Relaxed structures: YSc2InN4

In YSc2InN4, every Y atom was replaced by La or Lu. Each began in the structure of YSc2InN4, and the atoms and the lattice relaxed within its symmetry.

YSc2InN4 (Pmmm), relaxed in r2SCAN:
{"group": "Pmmm", "cell": {"a": 3.29, "b": 4.695, "c": 6.508}, "sites": [["In", "1h", 0.5, 0.5, 0.5], ["N", "1b", 0.5, 0, 0], ["N", "1d", 0.5, 0, 0.5], ["N", "2r", 0, 0.5, 0.2544], ["Sc", "2q", 0, 0, 0.2557], ["Y", "1f", 0.5, 0.5, 0]]}

LaSc2InN4 (Pmmm), unstable to distortion according to a learned potential, relaxed in PBEsol:
{"group": "Pmmm", "cell": {"a": 3.326, "b": 4.876, "c": 6.6}, "sites": [["In", "1h", 0.5, 0.5, 0.5], ["La", "1f", 0.5, 0.5, 0], ["N", "1b", 0.5, 0, 0], ["N", "1d", 0.5, 0, 0.5], ["N", "2r", 0, 0.5, 0.2681], ["Sc", "2q", 0, 0, 0.2631]]}

LuSc2InN4 (Pmmm), relaxed in PBEsol:
{"group": "Pmmm", "cell": {"a": 3.248, "b": 4.603, "c": 6.43}, "sites": [["In", "1h", 0.5, 0.5, 0.5], ["Lu", "1f", 0.5, 0.5, 0], ["N", "1b", 0.5, 0, 0], ["N", "1d", 0.5, 0, 0.5], ["N", "2r", 0, 0.5, 0.2473], ["Sc", "2q", 0, 0, 0.2527]]}

LaSc2InN4 (Pmmm), held on the lattice of YSc2InN4, relaxed in r2SCAN:
{"group": "Pmmm", "cell": {"a": 3.29, "b": 4.695, "c": 6.508}, "sites": [["In", "1h", 0.5, 0.5, 0.5], ["La", "1f", 0.5, 0.5, 0], ["N", "1b", 0.5, 0, 0], ["N", "1d", 0.5, 0, 0.5], ["N", "2r", 0, 0.5, 0.2702], ["Sc", "2q", 0, 0, 0.2637]]}

LaSc2InN4 (Pmmm), held on the lattice of YSc2InN4, relaxed in PBEsol:
{"group": "Pmmm", "cell": {"a": 3.274, "b": 4.669, "c": 6.463}, "sites": [["In", "1h", 0.5, 0.5, 0.5], ["La", "1f", 0.5, 0.5, 0], ["N", "1b", 0.5, 0, 0], ["N", "1d", 0.5, 0, 0.5], ["N", "2r", 0, 0.5, 0.2684], ["Sc", "2q", 0, 0, 0.2634]]}
